LiSrP (P4/nmm)

The starting structure is a calculated one from the Alexandria database (agm005597747).

r2SCAN: meta-GGA DFT (VASP), gave the structure
HSE06: hybrid DFT (VASP), at the r2SCAN geometry
PBEsol: plane-wave DFT (VASP), relaxed for itself

Computing times, on virtual CPUs of a shared Intel Xeon server
Method | k-points | One run
r2SCAN (VASP) | 6×6×4 | 1.8 min on 1 CPU
PBEsol (VASP) | 6×6×4 | 32 s on 1 CPU
SCAN (VASP) | 6×6×4 | 3.6 min on 1 CPU
HSE06 (VASP) | 4×4×2 | 2.2 min on 2 CPUs
DD-r2SCANH (VASP) | 4×4×2 | 8 min on 1 CPU
One run is the wall time to compute the 6-atom cell from scratch, at fixed geometry with those k-points, plus any analysis of its bands, orbitals and charges, which differs between methods. One run of DD-r2SCANH (VASP) leaves out the run for its permittivity.

The formation energy's elemental references include orthorhombic P. For the thermal conductivity, force constants were fitted to randomly displaced supercells, with k-meshes of their own, for the phonons' Boltzmann equation with three-phonon, four-phonon and isotope scattering. The crystal is perfect, ordered and at its 0 K volume, and conduction and scattering by electrons are left out. With r2SCAN or PBEsol, half of about 90 measured crystals came within a fifth and nine in ten within a factor of 2, not counting the softest and most anharmonic, for which no value is given. Where no program gave Born charges under r2SCAN, PBEsol's were used, which in eleven tests changed a value by up to 4%. A learned potential lacks long-range dipole forces, and is typically 10 to 25% from DFT.

Property | r2SCAN | HSE06 | PBEsol
Band gap (eV) | 1.20 | 1.55 | 0.70
Formation energy (eV/atom) | −1.156 | n/a | −1.003
Volume per atom (Å³) | 21.73 | n/a | 21.15
Mean lattice thermal conductivity at 300 K (W/(m K)) | 3.74 | n/a | n/a
Bulk modulus (GPa) | n/a | n/a | 47

In r2SCAN the gap is direct; the valence edge is mainly P p; the conduction edge is mainly Sr d.

At 0 K, PBEsol finds no imaginary vibration at the zone centre.

{"space_group": "P4/nmm (No. 129, origin choice 1)", "abc_angstrom": [4.372, 4.372, 6.822], "angles": [90, 90, 90], "sites": [["Li", "2a", 0, 0, 0], ["P", "2c", 0, 0.5, 0.2164], ["Sr", "2c", 0.5, 0, 0.3215]]}